Relaxed structures from a DFT study of Ir on Mo's site in MoS2 (P63/mmc)

They can include metastable forms and reference structures, such as a clean host or a free molecule. Learned potentials proposed many of the starting structures, and made any amorphous part.

A periodic cell (IrMo37S76, charge +1), relaxed in r2SCAN+rVV10:
114
Lattice="-11.1062 -8.2442 0 1.5866 -13.7404 0 -3.1732 -5.4962 12.4361" pbc="T T T"
S -9.519 -18.189 1.504
S -1.584 -15.596 1.534
S -7.91 -15.547 1.55
S -9.499 -12.844 1.55
S -11.109 -10.167 1.543
S -7.931 -10.101 1.532
S -8.048 -21.082 1.625
S -6.357 -18.338 1.554
S -4.742 -15.582 1.554
S -6.317 -12.827 1.552
S -3.135 -12.836 1.55
S 0.113 -12.832 1.621
S -4.761 -10.083 1.556
S -1.579 -10.088 1.556
S -6.385 -7.346 1.551
S -3.201 -7.342 1.55
S -0.016 -7.301 1.552
S -4.777 -4.597 1.552
S -1.61 -4.606 1.551
Mo -6.373 -20.174 3.109
Ir -9.518 -19.881 3.108
Mo -7.938 -17.366 3.108
Mo -4.767 -17.416 3.109
Mo 0.027 -14.778 3.109
Mo -9.51 -14.654 3.109
Mo -6.32 -14.654 3.109
Mo -3.148 -14.666 3.109
Mo -11.106 -11.965 3.109
Mo -7.909 -11.917 3.109
Mo -4.73 -11.915 3.109
Mo -1.559 -11.925 3.108
Mo -9.542 -9.289 3.109
Mo -6.365 -9.174 3.109
Mo -3.174 -9.167 3.109
Mo 0.01 -9.12 3.108
Mo -4.791 -6.427 3.109
Mo -1.616 -6.422 3.109
Mo -3.192 -3.678 3.109
S -10.993 -21.076 4.596
S -8.048 -21.082 4.592
S -6.357 -18.338 4.664
S -3.19 -18.338 4.666
S -9.519 -18.189 4.712
S -4.742 -15.582 4.664
S -1.584 -15.596 4.684
S -11.122 -15.546 4.665
S -7.91 -15.548 4.668
S -9.499 -12.844 4.668
S -6.317 -12.827 4.666
S -3.134 -12.835 4.667
S -11.108 -10.167 4.675
S -7.931 -10.101 4.686
S -4.76 -10.083 4.662
S -1.579 -10.089 4.661
S -6.385 -7.346 4.667
S -3.201 -7.343 4.667
S -1.61 -4.607 4.666
S -11.104 -22.897 7.769
S -6.347 -20.153 7.771
S -9.518 -20.148 7.774
S -11.105 -17.4 7.774
S -7.931 -17.401 7.774
S -4.759 -17.404 7.772
S -1.585 -17.404 7.77
S -12.692 -14.656 7.774
S -9.519 -14.656 7.775
S -6.346 -14.656 7.773
S -3.173 -14.655 7.77
S -11.105 -11.91 7.773
S -7.933 -11.909 7.773
S -4.759 -11.908 7.77
S -1.583 -11.908 7.769
S -9.519 -9.158 7.771
S -6.346 -9.159 7.771
S -3.172 -9.159 7.772
S -4.759 -6.413 7.772
Mo -9.519 -23.817 9.325
Mo -11.105 -21.067 9.326
Mo -7.933 -21.068 9.328
Mo -12.692 -18.321 9.326
Mo -9.519 -18.319 9.329
Mo -6.345 -18.321 9.327
Mo -3.172 -18.32 9.326
Mo -11.106 -15.571 9.331
Mo -7.932 -15.572 9.33
Mo -4.759 -15.573 9.327
Mo -1.586 -15.571 9.324
Mo -12.693 -12.824 9.327
Mo -9.52 -12.824 9.329
Mo -6.346 -12.825 9.327
Mo -3.172 -12.824 9.324
Mo -7.933 -10.076 9.326
Mo -4.76 -10.077 9.325
Mo -6.346 -7.329 9.327
Mo -3.173 -7.329 9.329
S -11.105 -22.898 10.879
S -7.933 -22.901 10.881
S -12.692 -20.152 10.88
S -9.518 -20.151 10.883
S -6.345 -20.152 10.882
S -11.106 -17.404 10.883
S -7.93 -17.404 10.884
S -4.757 -17.405 10.883
S -1.586 -17.401 10.879
S -12.694 -14.653 10.885
S -9.518 -14.655 10.885
S -6.344 -14.655 10.883
S -3.172 -14.654 10.879
S -11.107 -11.908 10.884
S -7.932 -11.907 10.883
S -4.758 -11.908 10.88
S -6.346 -9.161 10.881
S -3.173 -9.162 10.881
S -4.76 -6.41 10.883

A periodic cell (IrMo37S76, charge -2, atomic moments summing to 0.9 μB), relaxed in r2SCAN+rVV10:
114
Lattice="-11.1062 -8.2442 0 1.5866 -13.7404 0 -3.1732 -5.4962 12.4361" pbc="T T T"
S -9.299 -7.44 1.397
S -1.63 -15.597 1.528
S -0.135 -12.852 1.46
S -3.218 -12.839 1.528
S -11.106 -10.092 1.524
S -7.856 -10.143 1.517
S -6.281 -7.346 1.543
S -6.402 -18.308 1.605
S -7.964 -15.607 1.609
S -4.785 -15.591 1.566
S -6.349 -12.854 1.555
S -9.522 -12.836 1.561
S -4.728 -10.09 1.559
S -1.567 -10.03 1.597
S -3.155 -7.315 1.569
S 0.009 -7.343 1.606
S -4.781 -4.582 1.564
S -1.594 -4.572 1.554
S -9.545 -18.519 1.846
Ir -9.435 -20.726 2.851
Mo -9.419 -9.203 3.039
Mo -6.265 -20.174 3.09
Mo -4.774 -17.411 3.13
Mo -6.356 -14.658 3.128
Mo -3.188 -14.665 3.106
Mo -0.062 -14.653 3.054
Mo -11.11 -11.895 3.096
Mo -7.919 -11.927 3.108
Mo -4.766 -11.934 3.112
Mo -1.701 -11.868 3.097
Mo -6.316 -9.186 3.101
Mo -3.172 -9.144 3.131
Mo -4.744 -6.414 3.12
Mo -1.584 -6.379 3.128
Mo -3.188 -3.658 3.109
Mo -7.952 -17.373 3.237
Mo -9.527 -14.636 3.151
Mo -0.043 -9.111 3.233
S 0.033 -12.722 4.521
S -7.889 -21.084 4.567
S -11.1 -10.036 4.607
S -6.348 -18.36 4.693
S -3.175 -18.317 4.676
S -4.763 -15.579 4.676
S -1.584 -15.554 4.656
S -11.129 -15.498 4.724
S -7.931 -15.515 4.722
S -9.53 -12.786 4.673
S -6.347 -12.83 4.677
S -3.195 -12.844 4.681
S -7.908 -10.092 4.654
S -4.756 -10.093 4.67
S -1.627 -10.08 4.704
S -6.316 -7.355 4.667
S -3.166 -7.309 4.685
S -1.589 -4.54 4.667
S -9.547 -18.108 4.883
S -11.106 -22.898 7.767
S -9.519 -20.152 7.766
S -6.346 -20.152 7.768
S -11.107 -17.405 7.766
S -7.93 -17.404 7.765
S -4.756 -17.402 7.772
S -1.584 -17.404 7.774
S -12.693 -14.655 7.772
S -9.518 -14.657 7.767
S -6.34 -14.656 7.772
S -3.169 -14.657 7.774
S -11.106 -11.907 7.769
S -7.93 -11.908 7.769
S -4.756 -11.909 7.773
S -1.584 -11.91 7.77
S -9.519 -9.158 7.765
S -6.344 -9.16 7.769
S -3.173 -9.16 7.77
S -4.759 -6.41 7.772
Mo -9.518 -23.813 9.323
Mo -11.104 -21.069 9.327
Mo -7.933 -21.068 9.324
Mo -12.692 -18.321 9.328
Mo -9.518 -18.319 9.321
Mo -6.346 -18.319 9.327
Mo -3.171 -18.32 9.331
Mo -11.104 -15.574 9.323
Mo -7.93 -15.573 9.324
Mo -4.756 -15.571 9.33
Mo -1.583 -15.572 9.33
Mo -12.69 -12.824 9.33
Mo -9.517 -12.823 9.324
Mo -6.344 -12.823 9.328
Mo -3.169 -12.825 9.331
Mo -7.933 -10.075 9.324
Mo -4.759 -10.076 9.328
Mo -6.346 -7.328 9.326
Mo -3.173 -7.329 9.327
S -11.104 -22.901 10.886
S -7.933 -22.899 10.882
S -12.689 -20.153 10.887
S -9.518 -20.151 10.882
S -6.347 -20.152 10.881
S -11.104 -17.406 10.881
S -7.934 -17.403 10.881
S -4.761 -17.402 10.884
S -1.583 -17.405 10.89
S -12.69 -14.661 10.881
S -9.517 -14.657 10.879
S -6.346 -14.656 10.885
S -3.167 -14.658 10.89
S -11.1 -11.903 10.879
S -7.931 -11.906 10.882
S -4.757 -11.909 10.886
S -6.347 -9.16 10.882
S -3.172 -9.161 10.884
S -4.76 -6.414 10.884

A periodic cell (IrMo37S76, atomic moments summing to 0.9 μB), relaxed in r2SCAN+rVV10:
114
Lattice="-11.1062 -8.2442 0 1.5866 -13.7404 0 -3.1732 -5.4962 12.4361" pbc="T T T"
S -9.522 -18.185 1.5
S -1.591 -15.581 1.535
S -9.505 -12.83 1.55
S -3.164 -12.839 1.541
S -11.11 -10.138 1.546
S -7.927 -10.089 1.532
S -6.355 -7.345 1.543
S -8.032 -21.057 1.634
S -6.352 -18.334 1.556
S -4.752 -15.58 1.555
S -7.919 -15.548 1.553
S -6.332 -12.825 1.55
S 0.1 -12.803 1.633
S -4.76 -10.083 1.558
S -1.584 -10.082 1.558
S -3.185 -7.337 1.55
S -0.011 -7.298 1.554
S -4.77 -4.591 1.554
S -1.607 -4.592 1.553
Mo -6.323 -20.17 3.109
Ir -9.51 -19.884 3.108
Mo -7.927 -17.366 3.108
Mo -4.766 -17.414 3.109
Mo 0.015 -14.76 3.108
Mo -3.161 -14.661 3.108
Mo -9.513 -14.643 3.108
Mo -6.331 -14.649 3.109
Mo -11.108 -11.943 3.108
Mo -7.914 -11.907 3.108
Mo -4.745 -11.92 3.108
Mo -1.616 -11.92 3.108
Mo -9.53 -9.273 3.108
Mo -6.356 -9.168 3.108
Mo -3.174 -9.163 3.108
Mo -0.007 -9.116 3.109
Mo -4.772 -6.426 3.109
Mo -1.606 -6.411 3.108
Mo -3.191 -3.664 3.109
S -8.032 -21.057 4.583
S -11.006 -21.047 4.583
S -6.352 -18.334 4.661
S -3.183 -18.331 4.663
S -9.522 -18.185 4.717
S -4.752 -15.58 4.662
S -1.59 -15.581 4.682
S -11.117 -15.542 4.663
S -7.919 -15.548 4.664
S -9.505 -12.829 4.667
S -6.332 -12.824 4.666
S -3.164 -12.839 4.676
S -11.11 -10.138 4.669
S -7.928 -10.089 4.684
S -4.76 -10.084 4.659
S -1.584 -10.083 4.659
S -6.355 -7.346 4.674
S -3.185 -7.338 4.667
S -1.607 -4.592 4.664
S -11.104 -22.898 7.769
S -6.347 -20.153 7.77
S -9.518 -20.149 7.773
S -11.106 -17.401 7.773
S -7.931 -17.402 7.773
S -4.759 -17.404 7.771
S -1.585 -17.403 7.77
S -12.693 -14.656 7.774
S -9.519 -14.655 7.774
S -6.346 -14.656 7.772
S -3.173 -14.656 7.77
S -11.105 -11.909 7.772
S -7.933 -11.908 7.772
S -4.76 -11.908 7.77
S -1.584 -11.908 7.769
S -9.519 -9.158 7.77
S -6.346 -9.159 7.771
S -3.172 -9.159 7.771
S -4.759 -6.412 7.772
Mo -9.519 -23.817 9.326
Mo -11.105 -21.067 9.326
Mo -7.933 -21.068 9.328
Mo -12.693 -18.321 9.326
Mo -9.519 -18.32 9.328
Mo -6.345 -18.321 9.327
Mo -3.172 -18.32 9.326
Mo -11.106 -15.571 9.33
Mo -7.932 -15.572 9.329
Mo -4.759 -15.573 9.327
Mo -1.586 -15.572 9.325
Mo -12.694 -12.824 9.327
Mo -9.519 -12.824 9.329
Mo -6.346 -12.825 9.327
Mo -3.173 -12.824 9.325
Mo -7.933 -10.076 9.326
Mo -4.76 -10.077 9.326
Mo -6.346 -7.328 9.327
Mo -3.173 -7.329 9.329
S -11.104 -22.899 10.881
S -7.932 -22.9 10.882
S -12.692 -20.152 10.881
S -9.519 -20.151 10.884
S -6.346 -20.152 10.882
S -11.106 -17.404 10.883
S -7.931 -17.404 10.884
S -4.757 -17.405 10.884
S -1.586 -17.401 10.88
S -12.693 -14.654 10.885
S -9.518 -14.656 10.885
S -6.345 -14.656 10.884
S -3.173 -14.655 10.881
S -11.107 -11.908 10.885
S -7.932 -11.907 10.883
S -4.758 -11.908 10.882
S -6.346 -9.16 10.882
S -3.173 -9.162 10.883
S -4.759 -6.41 10.884

A periodic cell (IrMo17S36, charge -1), relaxed in r2SCAN+rVV10:
54
Lattice="9.5196 0 0 4.7598 8.2442 0 0 0 12.4361" pbc="T T T"
S 9.512 3.891 1.423
S 1.69 0.812 1.476
S 7.95 6.43 1.514
S 4.836 0.928 1.584
S 6.366 3.615 1.601
S 3.203 3.679 1.551
S 4.729 6.402 1.597
S 11.153 6.514 1.569
S 8.13 1.002 1.831
Ir 9.951 2.155 2.876
Mo 3.187 1.79 3.075
Mo 4.768 4.561 3.133
Mo 7.912 4.656 3.102
Mo 11.087 4.658 3.061
Mo 6.368 7.214 3.111
Mo 9.511 7.335 3.12
Mo 6.351 1.804 3.218
Mo 12.688 7.297 3.222
S 1.51 0.885 4.557
S 3.142 3.651 4.628
S 9.511 3.705 4.587
S 4.706 0.912 4.685
S 6.378 3.664 4.694
S 4.778 6.377 4.707
S 7.948 6.422 4.705
S 11.067 6.39 4.694
S 7.744 0.781 4.896
S 3.175 1.833 7.761
S 6.352 1.832 7.756
S 9.525 1.834 7.763
S 4.762 4.578 7.763
S 7.938 4.58 7.763
S 11.111 4.58 7.762
S 6.35 7.332 7.761
S 9.524 7.332 7.761
S 12.697 7.333 7.756
Mo 1.595 0.921 9.319
Mo 4.77 0.923 9.314
Mo 7.941 0.921 9.313
Mo 3.182 3.668 9.317
Mo 6.354 3.667 9.317
Mo 9.529 3.67 9.319
Mo 4.767 6.417 9.315
Mo 7.941 6.418 9.315
Mo 11.117 6.419 9.314
S 3.179 1.833 10.872
S 6.352 1.83 10.871
S 9.523 1.833 10.873
S 4.764 4.581 10.871
S 7.934 4.582 10.868
S 11.113 4.584 10.87
S 6.349 7.327 10.868
S 9.526 7.33 10.868
S 12.698 7.331 10.869

A periodic cell (IrMo17S36, charge -1), relaxed in r2SCAN+rVV10:
54
Lattice="9.5196 0 0 4.7598 8.2442 0 0 0 12.4361" pbc="T T T"
S 4.725 0.84 1.451
S 9.468 3.776 1.474
S 4.713 6.318 1.526
S 7.886 6.393 1.523
S 11.057 6.393 1.533
S 1.463 0.924 1.639
S 7.969 0.918 1.641
S 3.111 3.595 1.552
S 6.31 3.61 1.55
Mo 3.239 1.738 3.091
Mo 6.194 1.756 3.093
Ir 9.467 2.072 3.092
Mo 4.705 4.508 3.09
Mo 7.882 4.588 3.092
Mo 11.053 4.568 3.095
Mo 6.278 7.196 3.089
Mo 12.666 7.196 3.091
Mo 9.461 7.32 3.094
S 1.459 0.917 4.543
S 7.969 0.915 4.547
S 3.112 3.595 4.633
S 6.311 3.609 4.631
S 4.719 0.838 4.736
S 9.461 3.77 4.709
S 4.714 6.316 4.655
S 7.881 6.393 4.663
S 11.061 6.395 4.655
S 3.173 1.825 7.762
S 6.346 1.824 7.762
S 9.519 1.83 7.764
S 4.759 4.573 7.762
S 7.932 4.575 7.765
S 11.107 4.575 7.765
S 6.344 7.325 7.763
S 9.519 7.326 7.762
S 12.695 7.327 7.762
Mo 1.588 0.917 9.318
Mo 4.762 0.914 9.319
Mo 7.939 0.916 9.319
Mo 3.179 3.66 9.318
Mo 6.349 3.662 9.318
Mo 9.522 3.664 9.32
Mo 4.762 6.41 9.317
Mo 7.937 6.414 9.318
Mo 11.11 6.415 9.317
S 3.171 1.825 10.876
S 6.346 1.825 10.875
S 9.519 1.828 10.876
S 4.759 4.574 10.874
S 7.929 4.576 10.87
S 11.108 4.576 10.871
S 6.343 7.324 10.872
S 9.52 7.323 10.874
S 12.693 7.323 10.871

A periodic cell (IrMo17S36, charge -1), relaxed in r2SCAN+rVV10:
54
Lattice="9.5196 0 0 4.7598 8.2442 0 0 0 12.4361" pbc="T T T"
S 1.709 0.899 1.474
S 4.779 0.957 1.51
S 3.16 3.724 1.54
S 6.311 3.761 1.517
S 4.76 6.489 1.537
S 7.964 6.456 1.513
S 11.102 6.493 1.456
S 7.952 1.027 1.596
S 9.539 3.593 1.647
Ir 9.69 1.66 3.078
Mo 3.219 1.878 3.079
Mo 6.26 1.957 3.081
Mo 4.743 4.655 3.082
Mo 7.866 4.658 3.081
Mo 11.137 4.755 3.084
Mo 6.392 7.358 3.082
Mo 9.555 7.363 3.08
Mo 12.639 7.351 3.078
S 9.542 3.588 4.508
S 4.777 0.957 4.649
S 7.958 1.028 4.56
S 3.157 3.72 4.621
S 6.315 3.76 4.647
S 4.758 6.492 4.628
S 7.965 6.457 4.649
S 1.714 0.904 4.686
S 11.109 6.501 4.705
S 9.518 1.833 7.747
S 4.755 4.583 7.748
S 11.101 4.581 7.747
S 9.517 7.332 7.749
S 12.688 7.331 7.748
S 3.171 1.835 7.752
S 6.343 1.835 7.751
S 7.928 4.58 7.751
S 6.343 7.327 7.751
Mo 1.588 0.92 9.303
Mo 4.764 0.922 9.306
Mo 7.936 0.923 9.303
Mo 3.173 3.673 9.304
Mo 6.346 3.669 9.305
Mo 9.521 3.668 9.304
Mo 4.76 6.419 9.304
Mo 7.936 6.417 9.305
Mo 11.107 6.416 9.304
S 3.17 1.835 10.858
S 6.347 1.835 10.861
S 9.519 1.832 10.858
S 4.755 4.584 10.859
S 7.93 4.58 10.86
S 11.101 4.582 10.861
S 6.344 7.33 10.859
S 9.519 7.329 10.86
S 12.688 7.332 10.86

A periodic cell (IrMo17S36, charge +1), relaxed in r2SCAN+rVV10:
54
Lattice="9.5196 0 0 4.7598 8.2442 0 0 0 12.4361" pbc="T T T"
S 4.761 0.909 1.539
S 6.326 3.667 1.54
S 4.751 6.399 1.538
S 7.954 6.426 1.495
S 11.098 6.419 1.538
S 1.615 0.864 1.564
S 8.015 0.969 1.631
S 3.158 3.658 1.555
S 9.485 3.715 1.562
Mo 3.186 1.812 3.104
Mo 6.296 1.858 3.103
Ir 9.66 1.909 3.102
Mo 4.75 4.576 3.104
Mo 11.093 4.603 3.102
Mo 7.856 4.66 3.102
Mo 6.377 7.225 3.103
Mo 9.511 7.324 3.103
Mo 12.692 7.275 3.102
S 1.614 0.864 4.644
S 8.017 0.967 4.573
S 9.485 3.715 4.64
S 4.762 0.908 4.668
S 3.157 3.658 4.652
S 6.329 3.666 4.667
S 4.751 6.399 4.667
S 7.953 6.425 4.711
S 11.099 6.418 4.668
S 3.169 1.83 7.774
S 6.344 1.83 7.774
S 9.517 1.83 7.775
S 4.755 4.577 7.774
S 7.929 4.578 7.774
S 11.103 4.578 7.773
S 6.343 7.326 7.775
S 9.518 7.329 7.775
S 12.69 7.328 7.773
Mo 1.588 0.919 9.327
Mo 4.762 0.919 9.326
Mo 7.936 0.919 9.326
Mo 3.174 3.666 9.326
Mo 6.347 3.667 9.327
Mo 9.521 3.667 9.325
Mo 4.761 6.414 9.326
Mo 7.935 6.415 9.326
Mo 11.108 6.415 9.326
S 3.17 1.83 10.88
S 6.344 1.83 10.879
S 9.517 1.831 10.878
S 4.754 4.577 10.878
S 7.929 4.578 10.877
S 11.102 4.578 10.879
S 6.342 7.325 10.878
S 9.519 7.327 10.878
S 12.689 7.327 10.879

A periodic cell (IrMo37S76, charge +1), relaxed in r2SCAN+rVV10:
114
Lattice="-11.1062 -8.2442 0 1.5866 -13.7404 0 -3.1732 -5.4962 12.4361" pbc="T T T"
S -3.187 -12.815 1.531
S -7.912 -10.111 1.55
S -4.778 -10.085 1.548
S -1.659 -10.032 1.538
S -9.393 -7.396 1.503
S -3.175 -7.295 1.549
S -0.015 -7.321 1.529
S -1.583 -4.558 1.549
S -4.748 -4.549 1.548
S -9.579 -18.421 1.626
S -6.349 -18.323 1.552
S -7.955 -15.606 1.551
S -4.757 -15.569 1.554
S -1.571 -15.528 1.551
S -6.356 -12.85 1.55
S -9.528 -12.839 1.551
S 0.055 -12.721 1.619
S -11.103 -10.06 1.551
S -6.304 -7.329 1.551
Ir -9.272 -20.299 3.106
Mo -6.304 -20.179 3.106
Mo -7.951 -17.425 3.106
Mo -4.755 -17.401 3.106
Mo -9.536 -14.677 3.106
Mo -6.359 -14.679 3.106
Mo -3.167 -14.633 3.106
Mo 0.008 -14.619 3.106
Mo -11.104 -11.897 3.106
Mo -7.938 -11.934 3.106
Mo -4.772 -11.925 3.107
Mo -1.679 -11.821 3.106
Mo -9.476 -9.172 3.106
Mo -6.339 -9.171 3.107
Mo -3.212 -9.133 3.106
Mo -0.118 -9.119 3.106
Mo -4.744 -6.381 3.106
Mo -1.579 -6.389 3.106
Mo -3.16 -3.629 3.106
S -9.579 -18.422 4.586
S 0.055 -12.721 4.593
S -7.806 -21.136 4.71
S -6.349 -18.324 4.66
S -3.161 -18.289 4.664
S -11.122 -15.565 4.684
S -7.955 -15.606 4.662
S -4.757 -15.569 4.659
S -1.571 -15.528 4.662
S -6.357 -12.85 4.663
S -9.529 -12.839 4.662
S -3.187 -12.815 4.682
S -11.104 -10.06 4.661
S -7.912 -10.111 4.664
S -4.777 -10.086 4.665
S -1.659 -10.032 4.675
S -6.304 -7.329 4.662
S -3.175 -7.296 4.663
S -1.583 -4.558 4.664
S -11.107 -22.895 7.769
S -9.518 -20.151 7.774
S -6.345 -20.15 7.773
S -11.105 -17.404 7.768
S -7.935 -17.404 7.768
S -4.761 -17.401 7.771
S -1.586 -17.401 7.768
S -12.694 -14.654 7.769
S -9.519 -14.654 7.767
S -6.346 -14.654 7.77
S -3.175 -14.654 7.771
S -11.106 -11.904 7.769
S -7.932 -11.904 7.769
S -4.76 -11.905 7.771
S -1.585 -11.906 7.77
S -9.519 -9.158 7.773
S -6.347 -9.156 7.772
S -3.175 -9.156 7.771
S -4.76 -6.41 7.771
Mo -9.521 -23.814 9.326
Mo -11.106 -21.067 9.327
Mo -7.933 -21.067 9.329
Mo -12.693 -18.318 9.324
Mo -9.52 -18.319 9.326
Mo -6.347 -18.318 9.326
Mo -3.173 -18.317 9.324
Mo -11.106 -15.571 9.321
Mo -7.934 -15.571 9.323
Mo -4.76 -15.57 9.326
Mo -1.587 -15.57 9.324
Mo -12.692 -12.822 9.322
Mo -9.519 -12.822 9.322
Mo -6.347 -12.822 9.325
Mo -3.173 -12.822 9.326
Mo -7.933 -10.074 9.328
Mo -4.76 -10.073 9.326
Mo -6.346 -7.325 9.328
Mo -3.174 -7.325 9.326
S -11.109 -22.899 10.882
S -7.934 -22.899 10.882
S -9.52 -20.151 10.883
S -12.693 -20.149 10.88
S -6.346 -20.149 10.883
S -11.107 -17.402 10.879
S -7.934 -17.401 10.88
S -4.759 -17.402 10.881
S -1.585 -17.402 10.877
S -12.691 -14.655 10.878
S -9.52 -14.654 10.877
S -6.349 -14.653 10.879
S -3.172 -14.654 10.881
S -11.104 -11.907 10.878
S -7.933 -11.907 10.88
S -4.761 -11.906 10.88
S -6.346 -9.157 10.883
S -3.173 -9.157 10.88
S -4.759 -6.406 10.883

A periodic cell (IrMo17S36, charge +1), relaxed in r2SCAN+rVV10:
54
Lattice="9.5196 0 0 4.7598 8.2442 0 0 0 12.4361" pbc="T T T"
S 9.508 4.041 1.302
S 3.159 3.674 1.516
S 6.333 3.672 1.522
S 7.903 6.491 1.532
S 4.749 0.941 1.56
S 4.745 6.45 1.588
S 11.13 6.511 1.552
S 1.533 0.966 1.658
S 7.983 0.992 1.673
Mo 7.934 4.621 3.021
Mo 11.058 4.617 3.007
Mo 3.155 1.84 3.112
Mo 6.322 1.85 3.123
Mo 4.741 4.585 3.1
Mo 9.504 7.356 3.101
Mo 6.348 7.32 3.164
Mo 12.671 7.346 3.165
Ir 9.501 1.615 3.384
S 3.119 3.695 4.627
S 6.365 3.706 4.636
S 9.505 3.655 4.555
S 4.745 0.937 4.672
S 4.753 6.384 4.699
S 7.956 6.384 4.662
S 11.062 6.382 4.651
S 1.679 0.859 4.764
S 7.813 0.892 4.78
S 3.178 1.836 7.785
S 6.349 1.835 7.784
S 9.524 1.838 7.782
S 4.762 4.583 7.783
S 7.937 4.583 7.784
S 11.109 4.583 7.785
S 6.351 7.329 7.784
S 9.522 7.33 7.785
S 12.697 7.33 7.784
Mo 1.595 0.924 9.335
Mo 4.769 0.923 9.336
Mo 7.943 0.924 9.334
Mo 3.182 3.672 9.337
Mo 6.354 3.672 9.335
Mo 9.528 3.673 9.338
Mo 4.769 6.419 9.336
Mo 7.941 6.419 9.338
Mo 11.116 6.42 9.336
S 3.177 1.833 10.889
S 6.352 1.833 10.889
S 9.523 1.836 10.887
S 4.764 4.585 10.888
S 7.932 4.582 10.887
S 11.112 4.584 10.889
S 6.349 7.332 10.888
S 9.524 7.332 10.889
S 12.698 7.333 10.888

A periodic cell (IrMo37S76, charge -2, atomic moments summing to 0.9 μB), relaxed in r2SCAN+rVV10:
114
Lattice="-11.1062 -8.2442 0 1.5866 -13.7404 0 -3.1732 -5.4962 12.4361" pbc="T T T"
S -9.479 -18.107 1.414
S -0.099 -12.946 1.45
S -1.602 -15.621 1.536
S -7.896 -15.523 1.537
S -3.205 -12.86 1.526
S -1.58 -10.075 1.528
S 0.008 -7.245 1.521
S -6.332 -18.381 1.606
S -4.753 -15.607 1.565
S -9.487 -12.802 1.563
S -6.325 -12.821 1.556
S -11.045 -10.081 1.601
S -7.926 -10.052 1.608
S -4.746 -10.082 1.563
S -6.366 -7.343 1.611
S -3.159 -7.334 1.554
S -4.755 -4.61 1.57
S -1.571 -4.565 1.565
S -8.1 -20.984 1.853
Ir -9.99 -19.823 2.857
Mo 0.04 -9.066 3.045
Mo -4.743 -17.431 3.132
Mo -7.87 -17.329 3.095
Mo -0.01 -14.774 3.102
Mo -3.167 -14.675 3.106
Mo -9.497 -14.632 3.104
Mo -6.323 -14.649 3.114
Mo -1.61 -11.976 3.054
Mo -11.077 -11.919 3.131
Mo -7.89 -11.911 3.128
Mo -4.736 -11.922 3.112
Mo -3.145 -9.17 3.098
Mo -4.731 -6.437 3.129
Mo -1.571 -6.4 3.107
Mo -3.178 -3.678 3.12
Mo -6.301 -20.182 3.242
Mo -9.479 -9.21 3.235
Mo -6.309 -9.18 3.152
S 0.088 -12.859 4.537
S -9.475 -18.305 4.562
S -1.531 -10.097 4.608
S -6.347 -18.306 4.701
S -3.157 -18.345 4.686
S -11.085 -15.554 4.656
S -4.744 -15.584 4.67
S -1.598 -15.598 4.682
S -7.913 -15.541 4.673
S -9.487 -12.828 4.678
S -6.31 -12.833 4.677
S -3.144 -12.844 4.66
S -11.115 -10.11 4.704
S -7.864 -10.128 4.726
S -4.701 -10.098 4.675
S -6.266 -7.361 4.724
S -3.133 -7.351 4.666
S -1.579 -4.588 4.673
S -7.735 -21.193 4.887
S -11.106 -22.9 7.769
S -9.518 -20.151 7.765
S -6.346 -20.149 7.767
S -11.106 -17.4 7.769
S -7.936 -17.402 7.769
S -4.758 -17.404 7.773
S -1.586 -17.403 7.778
S -12.693 -14.653 7.776
S -9.522 -14.654 7.775
S -6.348 -14.655 7.773
S -3.172 -14.655 7.771
S -11.107 -11.91 7.775
S -7.937 -11.909 7.776
S -4.761 -11.906 7.77
S -1.584 -11.906 7.765
S -9.522 -9.162 7.769
S -6.348 -9.159 7.769
S -3.172 -9.157 7.77
S -4.758 -6.408 7.775
Mo -9.52 -23.818 9.33
Mo -11.105 -21.067 9.323
Mo -7.932 -21.07 9.322
Mo -12.693 -18.32 9.325
Mo -9.521 -18.321 9.326
Mo -6.348 -18.32 9.328
Mo -3.174 -18.319 9.334
Mo -11.107 -15.572 9.332
Mo -7.935 -15.572 9.329
Mo -4.761 -15.571 9.327
Mo -1.587 -15.57 9.332
Mo -12.694 -12.823 9.334
Mo -9.523 -12.825 9.335
Mo -6.347 -12.824 9.329
Mo -3.173 -12.822 9.324
Mo -7.936 -10.076 9.328
Mo -4.76 -10.075 9.327
Mo -6.348 -7.327 9.326
Mo -3.173 -7.328 9.33
S -11.102 -22.895 10.882
S -7.933 -22.899 10.885
S -9.517 -20.152 10.881
S -6.348 -20.153 10.882
S -12.691 -20.15 10.88
S -11.107 -17.404 10.884
S -7.935 -17.404 10.883
S -4.764 -17.401 10.886
S -1.588 -17.401 10.893
S -12.694 -14.654 10.892
S -9.52 -14.656 10.891
S -6.347 -14.655 10.885
S -3.177 -14.651 10.883
S -11.109 -11.907 10.893
S -7.933 -11.906 10.888
S -4.76 -11.905 10.882
S -6.347 -9.159 10.883
S -3.172 -9.16 10.885
S -4.761 -6.415 10.885
